Relaxed structures: Li3P

Biaxial strain was applied to Li3P in the (0001) plane. Positive strain is tensile. The atoms and the rest of the lattice relaxed, so that the only stress is the imposed one.

Li3P (P63/mmc), relaxed in PBEsol (GPAW):
{"group": "P6_3/mmc", "cell": {"a": 4.229, "c": 7.557}, "sites": [["Li", "2b", 0, 0, 0.25], ["Li", "4f", "1/3", "2/3", 0.584], ["P", "2c", "1/3", "2/3", 0.25]]}

Li3P (P63/mmc), relaxed in revPBE+D3(BJ) (CP2K):
{"group": "P6_3/mmc", "cell": {"a": 4.072, "c": 7.222}, "sites": [["Li", "2b", 0, 0, 0.25], ["Li", "4f", "1/3", "2/3", 0.5837], ["P", "2c", "1/3", "2/3", 0.25]]}

Li3P (P63/mmc), +1% biaxial strain in the (0001) plane, relaxed in PBEsol (GPAW):
{"group": "P6_3/mmc", "cell": {"a": 4.272, "c": 7.551}, "sites": [["Li", "2b", 0, 0, 0.25], ["Li", "4f", "1/3", "2/3", 0.5835], ["P", "2c", "1/3", "2/3", 0.25]]}

Li3P (P63/mmc), +1% biaxial strain in the (0001) plane, relaxed in PBE+D3 (VASP):
{"group": "P6_3/mmc", "cell": {"a": 4.2, "c": 7.418}, "sites": [["Li", "2b", 0, 0, 0.25], ["Li", "4f", "1/3", "2/3", 0.5844], ["P", "2c", "1/3", "2/3", 0.25]]}

Li3P (P63/mmc), +1% biaxial strain in the (0001) plane, relaxed in r2SCAN (our DFT code):
{"group": "P6_3/mmc", "cell": {"a": 4.271, "c": 7.553}, "sites": [["Li", "2b", 0, 0, 0.25], ["Li", "4f", "1/3", "2/3", 0.5837], ["P", "2c", "1/3", "2/3", 0.25]]}

Li3P (P63/mmc), +1% biaxial strain in the (0001) plane, relaxed in revPBE+D3(BJ) (CP2K):
{"group": "P6_3/mmc", "cell": {"a": 4.112, "c": 7.225}, "sites": [["Li", "2b", 0, 0, 0.25], ["Li", "4f", "1/3", "2/3", 0.5835], ["P", "2c", "1/3", "2/3", 0.25]]}

Li3P (P63/mmc), +2% biaxial strain in the (0001) plane, relaxed in PBEsol (GPAW):
{"group": "P6_3/mmc", "cell": {"a": 4.314, "c": 7.547}, "sites": [["Li", "2b", 0, 0, 0.25], ["Li", "4f", "1/3", "2/3", 0.583], ["P", "2c", "1/3", "2/3", 0.25]]}

Li3P (P63/mmc), +2% biaxial strain in the (0001) plane, relaxed in PBE+D3 (VASP):
{"group": "P6_3/mmc", "cell": {"a": 4.241, "c": 7.417}, "sites": [["Li", "2b", 0, 0, 0.25], ["Li", "4f", "1/3", "2/3", 0.584], ["P", "2c", "1/3", "2/3", 0.25]]}

Li3P (P63/mmc), +2% biaxial strain in the (0001) plane, relaxed in r2SCAN (our DFT code):
{"group": "P6_3/mmc", "cell": {"a": 4.313, "c": 7.549}, "sites": [["Li", "2b", 0, 0, 0.25], ["Li", "4f", "1/3", "2/3", 0.5832], ["P", "2c", "1/3", "2/3", 0.25]]}

Li3P (P63/mmc), +2% biaxial strain in the (0001) plane, relaxed in revPBE+D3(BJ) (CP2K):
{"group": "P6_3/mmc", "cell": {"a": 4.153, "c": 7.228}, "sites": [["Li", "2b", 0, 0, 0.25], ["Li", "4f", "1/3", "2/3", 0.5833], ["P", "2c", "1/3", "2/3", 0.25]]}

Li3P (P63/mmc), +3% biaxial strain in the (0001) plane, relaxed in PBEsol (GPAW):
{"group": "P6_3/mmc", "cell": {"a": 4.356, "c": 7.543}, "sites": [["Li", "2b", 0, 0, 0.25], ["Li", "4f", "1/3", "2/3", 0.5825], ["P", "2c", "1/3", "2/3", 0.25]]}

Li3P (P63/mmc), +3% biaxial strain in the (0001) plane, relaxed in PBE+D3 (VASP):
{"group": "P6_3/mmc", "cell": {"a": 4.283, "c": 7.416}, "sites": [["Li", "2b", 0, 0, 0.25], ["Li", "4f", "1/3", "2/3", 0.5835], ["P", "2c", "1/3", "2/3", 0.25]]}

Li3P (P63/mmc), +3% biaxial strain in the (0001) plane, relaxed in r2SCAN (our DFT code):
{"group": "P6_3/mmc", "cell": {"a": 4.355, "c": 7.547}, "sites": [["Li", "2b", 0, 0, 0.25], ["Li", "4f", "1/3", "2/3", 0.5826], ["P", "2c", "1/3", "2/3", 0.25]]}

Li3P (P63/mmc), +3% biaxial strain in the (0001) plane, relaxed in revPBE+D3(BJ) (CP2K):
{"group": "P6_3/mmc", "cell": {"a": 4.194, "c": 7.232}, "sites": [["Li", "2b", 0, 0, 0.25], ["Li", "4f", "1/3", "2/3", 0.583], ["P", "2c", "1/3", "2/3", 0.25]]}

Li3P (P63/mmc), +3% biaxial strain in the (0001) plane, other dimensions held, relaxed in PBEsol (GPAW):
{"group": "P6_3/mmc", "cell": {"a": 4.356, "c": 7.557}, "sites": [["Li", "2b", 0, 0, 0.25], ["Li", "4f", "1/3", "2/3", 0.5825], ["P", "2c", "1/3", "2/3", 0.25]]}

Li3P (P63/mmc), +3% biaxial strain in the (0001) plane, other dimensions held, relaxed in PBE+D3 (VASP):
{"group": "P6_3/mmc", "cell": {"a": 4.283, "c": 7.419}, "sites": [["Li", "2b", 0, 0, 0.25], ["Li", "4f", "1/3", "2/3", 0.5835], ["P", "2c", "1/3", "2/3", 0.25]]}

Li3P (P63/mmc), +3% biaxial strain in the (0001) plane, other dimensions held, relaxed in r2SCAN (our DFT code):
{"group": "P6_3/mmc", "cell": {"a": 4.355, "c": 7.557}, "sites": [["Li", "2b", 0, 0, 0.25], ["Li", "4f", "1/3", "2/3", 0.5826], ["P", "2c", "1/3", "2/3", 0.25]]}

Li3P (P63/mmc), +3% biaxial strain in the (0001) plane, other dimensions held, relaxed in revPBE+D3(BJ) (CP2K):
{"group": "P6_3/mmc", "cell": {"a": 4.194, "c": 7.224}, "sites": [["Li", "2b", 0, 0, 0.25], ["Li", "4f", "1/3", "2/3", 0.583], ["P", "2c", "1/3", "2/3", 0.25]]}
